Computed properties of Bi2FeAlO6 (Fm-3m)

This crystal was built from La2TiAlO6 (Fm-3m; itself made from LaAlO3 by substitution) by replacing La by Bi, then replacing Ti by Fe.

We optimised the atoms and lattice with plane-wave PBEsol in VASP, keeping the symmetry. For comparison we relaxed it with the machine-learned potential PET-OMat-S.

Computing times, on virtual CPUs of a shared server
Method | k-points | One run
PBEsol (VASP) | 7×7×7 | 2.5 min on 1 CPU
r2SCAN (VASP) | 7×7×7 | 4.1 min on 2 CPUs
PET-OMat-S | n/a | under 1 s on 1 CPU
One run is the wall time to compute the 10-atom cell from scratch, at fixed geometry with those k-points, plus any analysis of its bands, orbitals and charges, which differs between methods.

A machine-learned potential finds that this structure, once disturbed, distorts and gains at least 112 meV per atom. The density of states is a broadened average over interpolated bands, and can be 20% or more from the value at the Fermi level itself. In a related crystal, the spin moment per atom and density of states at E_F still moved on a denser k-mesh. PBEsol often misses the gap of magnetic compounds like this one. Bulk Bi2FeAlO6 was computed with parallel spins. At its relaxed geometry under PBEsol, one antiparallel start ends about 65 meV per magnetic atom higher, and no other order was tried.

The crystal is cubic (Fm-3m). Its primitive cell in JSON:
{"lattice_angstrom": [[0.0, 3.7579, 3.7579], [3.7579, 0.0, 3.7579], [3.7579, 3.7579, 0.0]], "species": ["O", "O", "O", "O", "O", "O", "Al", "Fe", "Bi", "Bi"], "fractional": [[0.2501, 0.7499, 0.2501], [0.2501, 0.2501, 0.7499], [0.7499, 0.2501, 0.2501], [0.7499, 0.2501, 0.7499], [0.7499, 0.7499, 0.2501], [0.2501, 0.7499, 0.7499], [0.5, 0.5, 0.5], [0.0, 0.0, 0.0], [0.25, 0.25, 0.25], [0.75, 0.75, 0.75]]}

Formation energy (eV/atom): PBEsol gives −1.628
Spin moment per atom (μB): PBEsol gives 0.10
Volume per atom (Å³): PBEsol gives 10.61, PET-OMat-S gives 11.02
Density of states at E_F (states/eV per atom): PBEsol gives 0.40

It has no band gap in PBEsol, and the states at the Fermi level are mainly Fe d.

At 0 K, PET-OMat-S finds it unstable, with imaginary vibration at the zone centre (down to 257i cm⁻¹).